Relaxed structures: K2RbSc3Te6

In K2RbSc3Te6, every Te atom was replaced by S or Se. Each began in the structure of K2RbSc3Te6, and the atoms and the lattice relaxed within its symmetry.

K2RbSc3S6 (Cm), relaxed in PBEsol:
{"group": "Cm", "cell": {"a": 6.543, "b": 11.332, "c": 7.702, "beta": 106.45}, "sites": [["K", "4b", 0.3327, 0.3333, 0.9978], ["Rb", "2a", 0.3326, 0, 0.9988], ["S", "2a", 0.1027, 0, 0.3151], ["S", "2a", 0.3946, 0.5, 0.694], ["S", "4b", 0.1061, 0.3322, 0.3146], ["S", "4b", 0.3997, 0.1677, 0.694], ["Sc", "2a", 0.0015, 0.5, 0.5049], ["Sc", "4b", 0.0016, 0.1666, 0.5047]]}

K2RbSc3Se6 (Cm), relaxed in PBEsol:
{"group": "Cm", "cell": {"a": 6.825, "b": 11.822, "c": 8.026, "beta": 106.47}, "sites": [["K", "4b", 0.3329, 0.3332, 0.9986], ["Rb", "2a", 0.3327, 0, 0.9988], ["Sc", "2a", 0.0012, 0.5, 0.5045], ["Sc", "4b", 0.0018, 0.1665, 0.5049], ["Se", "2a", 0.1016, 0, 0.3117], ["Se", "2a", 0.3955, 0.5, 0.6968], ["Se", "4b", 0.105, 0.3322, 0.3113], ["Se", "4b", 0.4007, 0.1677, 0.6968]]}
